Relaxed structures: AgCu2Sn

In AgCu2Sn, every Cu atom was replaced by Pd, In or Au. Each began in the structure of AgCu2Sn, and the atoms and the lattice relaxed within its symmetry.

AgCu2Sn (R3m), unstable to distortion according to a learned potential, relaxed in PBEsol (VASP):
{"group": "R3m", "cell": {"a": 4.431, "c": 21.809}, "sites": [["Ag", "3a", 0, 0, 0.3721], ["Ag", "3a", 0, 0, 0.7545], ["Cu", "3a", 0, 0, 0.1283], ["Cu", "3a", 0, 0, 0.246], ["Cu", "3a", 0, 0, 0.6239], ["Cu", "3a", 0, 0, 0.8765], ["Sn", "3a", 0, 0, 0.504], ["Sn", "3a", 0, 0, 0.9948]]}

AgAu2Sn (R3m), held on the lattice of AgCu2Sn, relaxed in PBEsol (VASP):
{"group": "R3m", "cell": {"a": 4.431, "c": 21.809}, "sites": [["Ag", "3a", 0, 0, 0.2499], ["Ag", "3a", 0, 0, 0.6241], ["Au", "3a", 0, 0, 0.1261], ["Au", "3a", 0, 0, 0.3724], ["Au", "3a", 0, 0, 0.7499], ["Au", "3a", 0, 0, 0.8775], ["Sn", "3a", 0, 0, 0.0004], ["Sn", "3a", 0, 0, 0.4998]]}
